Relaxed structures: Cd3Hg3SeTe5

A uniaxial stress strained Cd3Hg3SeTe5 along [100]. Positive strain is tensile. Indices refer to the conventional cell of the ordered crystal (Cm). The atoms and the rest of the lattice relaxed, so that the only stress is the imposed one.

Cd3Hg3SeTe5 (Cm), -1% uniaxial strain along [100], relaxed in PBEsol (VASP):
{"group": "Cm", "cell": {"a": 23.382, "b": 4.593, "c": 7.871, "beta": 108.7}, "sites": [["Cd", "2a", 0.0009, 0, 0.0036], ["Cd", "2a", 0.1658, 0.5, 0.9979], ["Cd", "2a", 0.4987, 0, 0.4976], ["Hg", "2a", 0.1724, 0, 0.5084], ["Hg", "2a", 0.3299, 0, 0.984], ["Hg", "2a", 0.3301, 0.5, 0.5052], ["Se", "2a", 0.2928, 0, 0.6241], ["Te", "2a", 0.126, 0.5, 0.6237], ["Te", "2a", 0.1269, 0, 0.1304], ["Te", "2a", "7/24", 0.5, 0.125], ["Te", "2a", 0.4572, 0, 0.1224], ["Te", "2a", 0.4576, 0.5, 0.6277]]}

Cd3Hg3SeTe5 (Cm), +1% uniaxial strain along [100], relaxed in PBEsol (VASP):
{"group": "Cm", "cell": {"a": 23.712, "b": 4.549, "c": 7.892, "beta": 108.9}, "sites": [["Cd", "2a", 0.0014, 0, 0.9988], ["Cd", "2a", 0.1664, 0.5, 0.3344], ["Cd", "2a", 0.4993, 0, 0.4999], ["Hg", "2a", 0.173, 0, 0.837], ["Hg", "2a", 0.3305, 0.5, 0.1544], ["Hg", "2a", 0.3307, 0, 0.6753], ["Se", "2a", 0.2922, 0, 0.9604], ["Te", "2a", 0.1255, 0.5, 0.6286], ["Te", "2a", 0.1263, 0, 0.1237], ["Te", "2a", 0.2911, 0.5, 0.4577], ["Te", "2a", 0.4568, 0, 0.7922], ["Te", "2a", 0.4569, 0.5, 0.2875]]}

Cd3Hg3SeTe5 (Cm), +2% uniaxial strain along [100], relaxed in PBEsol (VASP):
{"group": "Cm", "cell": {"a": 23.757, "b": 4.529, "c": 7.902, "beta": 108.14}, "sites": [["Cd", "2a", 0.0017, 0, 0.9991], ["Cd", "2a", 0.1667, 0.5, 0.3348], ["Cd", "2a", 0.4995, 0, 0.4998], ["Hg", "2a", 0.1732, 0, 0.8371], ["Hg", "2a", 0.3306, 0.5, 0.1541], ["Hg", "2a", 0.3312, 0, 0.6751], ["Se", "2a", 0.2919, 0, 0.9599], ["Te", "2a", 0.1252, 0.5, 0.6288], ["Te", "2a", 0.126, 0, 0.1239], ["Te", "2a", 0.2909, 0.5, 0.4576], ["Te", "2a", 0.4565, 0.5, 0.2875], ["Te", "2a", 0.4566, 0, 0.7924]]}

Cd3Hg3SeTe5 (Cm), +2% uniaxial strain along [100], other dimensions held, relaxed in PBEsol (VASP):
{"group": "Cm", "cell": {"a": 23.96, "b": 4.571, "c": 7.899, "beta": 108.75}, "sites": [["Cd", "2a", 0.0016, 0, 0.9989], ["Cd", "2a", 0.1667, 0.5, 0.3344], ["Cd", "2a", 0.4995, 0, 0.4999], ["Hg", "2a", 0.1733, 0, 0.8371], ["Hg", "2a", 0.3307, 0.5, 0.1547], ["Hg", "2a", 0.3312, 0, 0.6753], ["Se", "2a", 0.2919, 0, 0.96], ["Te", "2a", 0.1253, 0.5, 0.6287], ["Te", "2a", 0.126, 0, 0.1236], ["Te", "2a", 0.2908, 0.5, 0.4578], ["Te", "2a", 0.4566, 0, 0.7922], ["Te", "2a", 0.4566, 0.5, 0.2874]]}
